Crystal record: Rh5Pt2 (I4/mmm)

The starting structure is a calculated one from the Alexandria database (agm005531784).

How was it computed?
The geometry is from r2SCAN (our DFT code, 500 eV cutoff) under symmetry constraints. Single-point runs followed with the hybrid HSE06 (our DFT code). Values from PBEsol (our DFT code) and the machine-learned potential PET-OMat-S follow a separate relaxation.

Computing times, on virtual CPUs of a shared AMD EPYC server
Method | k-points | One run
r2SCAN (our DFT code) | 14×14×14 | 1.9 min on 2 CPUs
r2SCAN (VASP) | 14×14×14 | not given
PBEsol (our DFT code) | 14×14×14 | 88 s on 1 CPU
r2SCAN+SOC (our DFT code) | 14×14×14 | 2.6 min on 4 CPUs
HSE06 (our DFT code) | 13×13×13 | 2.8 min on 16 CPUs
PET-OMat-S | n/a | under 1 s on 1 CPU
One run is the wall time to compute the 7-atom cell from scratch, at fixed geometry with those k-points, plus any analysis of its bands, orbitals and charges, which differs between methods.

HSE06 tends to make a metal's bands too wide and its moments too large, so a GGA is often nearer to measurement. The density of states is a broadened average over interpolated bands, and can be 20% or more from the value at the Fermi level itself.

Where are the atoms?
The crystal is tetragonal (I4/mmm). Its primitive cell in fractional coordinates:
a, b, c = 2.71, 2.71, 13.647 Å; α, β, γ = 95.7°, 84.3°, 90°
Rh 0 0 0
Rh 0.1386 0.8614 0.7228
Rh 0.8614 0.1386 0.2772
Rh 0.4299 0.5701 0.1402
Rh 0.5701 0.4299 0.8598
Pt 0.2886 0.7114 0.4228
Pt 0.7114 0.2886 0.5772

What does the calculation predict?
Formation energy (eV/atom): r2SCAN gives −0.010, PBEsol gives −0.007, PET-OMat-S gives −0.014
Volume per atom (Å³): r2SCAN gives 14.17, PBEsol gives 13.94, PET-OMat-S gives 14.50
Bulk modulus (GPa): PBEsol gives 294, PET-OMat-S gives 245
Density of states at E_F (states/eV per atom): r2SCAN gives 1.41, HSE06 gives 0.95, PBEsol gives 1.45
Shear modulus (GPa): PBEsol gives 140, PET-OMat-S gives 111
Debye temperature from elasticity (K): PBEsol gives 417, PET-OMat-S gives 373

It has no band gap in r2SCAN, and the states at the Fermi level are mainly Rh d and Pt d. It has none in HSE06 either.

What is known of its stability?
At 0 K, PBEsol finds no imaginary vibration at the zone centre.